Relaxed structures: MnFeTe2

Films of MnFeTe2 with (10-10) faces were cut to different thicknesses. Each has the bulk's composition, and bare surfaces. The in-plane lattice was held at the bulk's, and all atoms relaxed.

The (10-10) surface of MnFeTe2 (P-3m1), 3.6 Å film, spin-polarized, relaxed in PBE (GPAW):
4
Lattice="4.1425 0 0 0 5.3247 0 0 0 15.3926" pbc="T T F"
Te 0 1.179 6.483
Fe 2.071 0 7.696
Mn 2.071 2.662 7.696
Te 0 4.145 8.909

The (10-10) surface of MnFeTe2 (P-3m1), 7.2 Å film, spin-polarized, relaxed in PBE (GPAW):
8
Lattice="4.1425 0 0 0 5.3247 0 0 0 18.9814" pbc="T T F"
Te 0 1.176 6.498
Fe 2.071 0.083 7.768
Mn 2.071 2.57 7.775
Te 0 4.144 8.799
Te 2.071 1.181 10.182
Mn 0 2.755 11.207
Fe 0 5.242 11.213
Te 2.071 4.149 12.484

The (10-10) surface of MnFeTe2 (P-3m1), 10.8 Å film, spin-polarized, relaxed in PBE (GPAW):
12
Lattice="4.1425 0 0 0 5.3247 0 0 0 22.5703" pbc="T T F"
Te 0 1.127 6.468
Mn 2.071 2.582 7.715
Fe 2.071 0.076 7.774
Te 0 4.127 8.855
Te 2.071 1.183 10.147
Fe 0 0 11.285
Mn 0 2.662 11.285
Te 2.071 4.142 12.423
Te 0 1.197 13.715
Fe 2.071 5.249 14.796
Mn 2.071 2.742 14.855
Te 0 4.198 16.103

The (10-10) surface of MnFeTe2 (P-3m1), 14.4 Å film, spin-polarized, relaxed in PBE (GPAW):
16
Lattice="4.1425 0 0 0 5.3247 0 0 0 26.1591" pbc="T T F"
Te 0 1.123 6.461
Mn 2.071 2.576 7.711
Fe 2.071 0.061 7.771
Te 0 4.119 8.858
Te 2.071 1.167 10.149
Fe 0 0.003 11.3
Mn 0 2.671 11.255
Te 2.071 4.122 12.479
Te 0 1.203 13.68
Mn 2.071 2.653 14.905
Fe 2.071 5.322 14.859
Te 0 4.157 16.01
Te 2.071 1.206 17.301
Mn 0 2.749 18.448
Fe 0 5.264 18.388
Te 2.071 4.202 19.698
